Relaxed structures: Hf5Zn

In Hf5Zn, one Hf atom in 30 (site 1 of 3) was replaced by Zr or Mo. All runs used one cell of 36 atoms, in which the atoms and the lattice relaxed.

Hf5Zn (Cmmm), relaxed in PBEsol:
{"group": "Cmmm", "cell": {"a": 4.33, "b": 12.914, "c": 4.309}, "sites": [["Hf", "2a", 0, 0, 0], ["Hf", "4i", 0, 0.3365, 0], ["Hf", "4j", 0, 0.1642, 0.5], ["Zn", "2c", 0, 0.5, 0.5]]}

Hf5Zn (Cmmm), relaxed in r2SCAN+D3(BJ)-ATM:
{"group": "Cmmm", "cell": {"a": 4.363, "b": 12.963, "c": 4.354}, "sites": [["Hf", "2a", 0, 0, 0], ["Hf", "4i", 0, 0.3359, 0], ["Hf", "4j", 0, 0.1641, 0.5], ["Zn", "2c", 0, 0.5, 0.5]]}

Zr substituting for Hf (site 1 of 3) in Hf5Zn (Cmmm), 1 in 30, relaxed in r2SCAN:
{"group": "Cmmm", "cell": {"a": 13.018, "b": 13.143, "c": 8.739}, "sites": [["Hf", "2d", 0, 0, 0.5], ["Hf", "4g", 0.1648, 0.5, 0], ["Hf", "4h", 0.1644, 0.5, 0.5], ["Hf", "4i", 0, 0.333, 0], ["Hf", "4j", 0, 0.3337, 0.5], ["Hf", "8o", 0.1646, 0, 0.2508], ["Hf", "8p", 0.1645, 0.1669, 0], ["Hf", "8q", 0.1643, 0.1668, 0.5], ["Hf", "16r", 0.1643, 0.3333, 0.25], ["Zn", "4l", 0, 0.5, 0.2497], ["Zn", "8n", 0, 0.1673, 0.251], ["Zr", "2a", 0, 0, 0]]}

Zr substituting for Hf (site 1 of 3) in Hf5Zn (Cmmm), 1 in 30, relaxed in PBEsol:
{"group": "Cmmm", "cell": {"a": 12.917, "b": 12.993, "c": 8.622}, "sites": [["Hf", "2d", 0, 0, 0.5], ["Hf", "4g", 0.1638, 0.5, 0], ["Hf", "4h", 0.1636, 0.5, 0.5], ["Hf", "4i", 0, 0.3329, 0], ["Hf", "4j", 0, 0.3337, 0.5], ["Hf", "8o", 0.1647, 0, 0.2508], ["Hf", "8p", 0.1638, 0.1668, 0], ["Hf", "8q", 0.1636, 0.1668, 0.5], ["Hf", "16r", 0.1642, 0.3333, 0.25], ["Zn", "4l", 0, 0.5, 0.2497], ["Zn", "8n", 0, 0.1671, 0.2507], ["Zr", "2a", 0, 0, 0]]}

Zr substituting for Hf (site 1 of 3) in Hf5Zn (Cmmm), 1 in 30, relaxed in HSE06:
{"group": "Cmmm", "cell": {"a": 13.068, "b": 13.286, "c": 8.831}, "sites": [["Hf", "2d", 0, 0, 0.5], ["Hf", "4g", 0.1669, 0.5, 0], ["Hf", "4h", 0.166, 0.5, 0.5], ["Hf", "4i", 0, 0.3333, 0], ["Hf", "4j", 0, 0.3338, 0.5], ["Hf", "8o", 0.1659, 0, 0.2507], ["Hf", "8p", 0.1656, 0.1669, 0], ["Hf", "8q", 0.166, 0.1669, 0.5], ["Hf", "16r", 0.1661, 0.3333, 0.25], ["Zn", "4l", 0, 0.5, 0.2496], ["Zn", "8n", 0, 0.1673, 0.2508], ["Zr", "2a", 0, 0, 0]]}

Mo substituting for Hf (site 1 of 3) in Hf5Zn (Cmmm), 1 in 30, relaxed in r2SCAN:
{"group": "Cmmm", "cell": {"a": 12.703, "b": 13.218, "c": 8.792}, "sites": [["Hf", "2d", 0, 0, 0.5], ["Hf", "4g", 0.1731, 0.5, 0], ["Hf", "4h", 0.1724, 0.5, 0.5], ["Hf", "4i", 0, 0.3424, 0], ["Hf", "4j", 0, 0.3401, 0.5], ["Hf", "8o", 0.1541, 0, 0.2472], ["Hf", "8p", 0.1554, 0.1672, 0], ["Hf", "8q", 0.1623, 0.1681, 0.5], ["Hf", "16r", 0.1665, 0.3336, 0.2484], ["Mo", "2a", 0, 0, 0], ["Zn", "4l", 0, 0.5, 0.2506], ["Zn", "8n", 0, 0.1718, 0.2529]]}

Mo substituting for Hf (site 1 of 3) in Hf5Zn (Cmmm), 1 in 30, relaxed in PBEsol:
{"group": "Cmmm", "cell": {"a": 12.575, "b": 13.096, "c": 8.693}, "sites": [["Hf", "2d", 0, 0, 0.5], ["Hf", "4g", 0.1723, 0.5, 0], ["Hf", "4h", 0.1721, 0.5, 0.5], ["Hf", "4i", 0, 0.3431, 0], ["Hf", "4j", 0, 0.3399, 0.5], ["Hf", "8o", 0.1541, 0, 0.2471], ["Hf", "8p", 0.155, 0.1671, 0], ["Hf", "8q", 0.1618, 0.1682, 0.5], ["Hf", "16r", 0.1664, 0.3335, 0.2484], ["Mo", "2a", 0, 0, 0], ["Zn", "4l", 0, 0.5, 0.251], ["Zn", "8n", 0, 0.1716, 0.2524]]}

Mo substituting for Hf (site 1 of 3) in Hf5Zn (Cmmm), 1 in 30, relaxed in r2SCAN+D3(BJ)-ATM:
{"group": "Cmmm", "cell": {"a": 12.674, "b": 13.165, "c": 8.757}, "sites": [["Hf", "2d", 0, 0, 0.5], ["Hf", "4g", 0.1726, 0.5, 0], ["Hf", "4h", 0.1718, 0.5, 0.5], ["Hf", "4i", 0, 0.342, 0], ["Hf", "4j", 0, 0.3397, 0.5], ["Hf", "8o", 0.1545, 0, 0.2473], ["Hf", "8p", 0.1555, 0.167, 0], ["Hf", "8q", 0.1622, 0.168, 0.5], ["Hf", "16r", 0.1663, 0.3335, 0.2485], ["Mo", "2a", 0, 0, 0], ["Zn", "4l", 0, 0.5, 0.2505], ["Zn", "8n", 0, 0.1716, 0.2528]]}

Mo substituting for Hf (site 1 of 3) in Hf5Zn (Cmmm), 1 in 30, relaxed in HSE06:
{"group": "Cmmm", "cell": {"a": 12.764, "b": 13.335, "c": 8.869}, "sites": [["Hf", "2d", 0, 0, 0.5], ["Hf", "4g", 0.1751, 0.5, 0], ["Hf", "4h", 0.174, 0.5, 0.5], ["Hf", "4i", 0, 0.3425, 0], ["Hf", "4j", 0, 0.3408, 0.5], ["Hf", "8o", 0.1547, 0, 0.2473], ["Hf", "8p", 0.1556, 0.1671, 0], ["Hf", "8q", 0.1634, 0.1682, 0.5], ["Hf", "16r", 0.1682, 0.3335, 0.2482], ["Mo", "2a", 0, 0, 0], ["Zn", "4l", 0, 0.5, 0.2504], ["Zn", "8n", 0, 0.1719, 0.253]]}
